Relaxed structures: CdHg4Te5

Films of CdHg4Te5 with (100) faces were cut to different thicknesses. Each has the bulk's composition, and bare surfaces. Indices refer to the conventional cell of the ordered crystal (Imm2). On the cubic axes of the simpler crystal in which Cd and Hg aren't told apart, (100) is of the type {110}. The in-plane lattice was held at the bulk's, and all atoms relaxed.

The (100) surface of CdHg4Te5 (Imm2), 4.6 Å film, relaxed in r2SCAN:
20
Lattice="6.5636 0 0 0 23.2284 0 0 0 15.3039" pbc="T T F"
Te 1.877 2.332 6.236
Te 1.878 6.971 6.233
Te 1.878 16.258 6.233
Te 1.877 20.897 6.236
Te 1.869 11.614 6.252
Cd 3.027 0 7.282
Hg 3.057 4.656 7.282
Hg 3.047 9.29 7.291
Hg 3.047 13.939 7.291
Hg 3.057 18.572 7.282
Hg 6.328 2.325 8.013
Hg 6.339 6.958 8.022
Cd 6.309 11.614 8.022
Hg 6.339 16.271 8.022
Hg 6.328 20.904 8.013
Te 5.151 0 9.052
Te 5.159 4.644 9.071
Te 5.159 9.283 9.067
Te 5.159 13.946 9.067
Te 5.159 18.585 9.071

The (100) surface of CdHg4Te5 (Imm2), 4.6 Å film, relaxed in PBEsol:
20
Lattice="6.4975 0 0 0 23.0008 0 0 0 15.3039" pbc="T T F"
Te 1.855 2.305 6.239
Te 1.856 6.903 6.242
Te 1.856 16.098 6.242
Te 1.855 20.696 6.239
Te 1.848 11.5 6.254
Cd 3.003 0 7.28
Hg 3.027 4.608 7.275
Hg 3.019 9.2 7.288
Hg 3.019 13.8 7.288
Hg 3.027 18.393 7.275
Hg 6.267 2.3 8.016
Hg 6.276 6.893 8.029
Cd 6.252 11.5 8.023
Hg 6.276 16.108 8.029
Hg 6.267 20.701 8.016
Te 5.097 0 9.05
Te 5.105 4.598 9.062
Te 5.104 9.195 9.065
Te 5.104 13.806 9.065
Te 5.105 18.403 9.062

The (100) surface of CdHg4Te5 (Imm2), 6.9 Å film, relaxed in r2SCAN:
30
Lattice="6.5636 0 0 0 23.2284 0 0 0 17.6074" pbc="T T F"
Te 1.646 2.318 6.281
Te 1.646 6.957 6.289
Te 1.611 11.614 6.321
Te 1.646 16.272 6.289
Te 1.646 20.911 6.281
Cd 3.026 0 6.987
Hg 3.018 4.64 7.008
Hg 2.972 9.301 7.02
Hg 2.972 13.928 7.02
Hg 3.018 18.588 7.008
Te 5.14 0 8.804
Hg 0.384 2.303 8.804
Te 5.16 4.621 8.804
Hg 0.368 6.935 8.804
Te 5.135 9.252 8.804
Cd 0.204 11.614 8.804
Te 5.135 13.976 8.804
Hg 0.368 16.294 8.804
Te 5.16 18.607 8.804
Hg 0.384 20.925 8.804
Cd 3.026 0 10.62
Hg 3.018 4.64 10.599
Hg 2.972 9.301 10.587
Hg 2.972 13.928 10.587
Hg 3.018 18.588 10.599
Te 1.646 2.318 11.326
Te 1.646 6.957 11.318
Te 1.611 11.614 11.286
Te 1.646 16.272 11.318
Te 1.646 20.911 11.326

The (100) surface of CdHg4Te5 (Imm2), 6.9 Å film, relaxed in PBEsol:
30
Lattice="6.4975 0 0 0 23.0008 0 0 0 17.6074" pbc="T T F"
Te 1.628 2.293 6.303
Te 1.625 6.887 6.314
Te 1.597 11.5 6.337
Te 1.625 16.114 6.314
Te 1.628 20.707 6.303
Cd 2.995 0 7.015
Hg 2.989 4.593 7.028
Hg 2.946 9.203 7.037
Hg 2.946 13.798 7.037
Hg 2.989 18.407 7.028
Te 5.104 0 8.804
Hg 0.366 2.281 8.804
Te 5.118 4.575 8.804
Hg 0.334 6.878 8.804
Te 5.094 9.175 8.804
Cd 0.232 11.5 8.804
Te 5.094 13.826 8.804
Hg 0.334 16.123 8.804
Te 5.118 18.425 8.804
Hg 0.366 20.72 8.804
Cd 2.995 0 10.593
Hg 2.989 4.593 10.58
Hg 2.946 9.203 10.57
Hg 2.946 13.798 10.57
Hg 2.989 18.407 10.58
Te 1.628 2.293 11.304
Te 1.625 6.887 11.294
Te 1.597 11.5 11.271
Te 1.625 16.114 11.294
Te 1.628 20.707 11.304
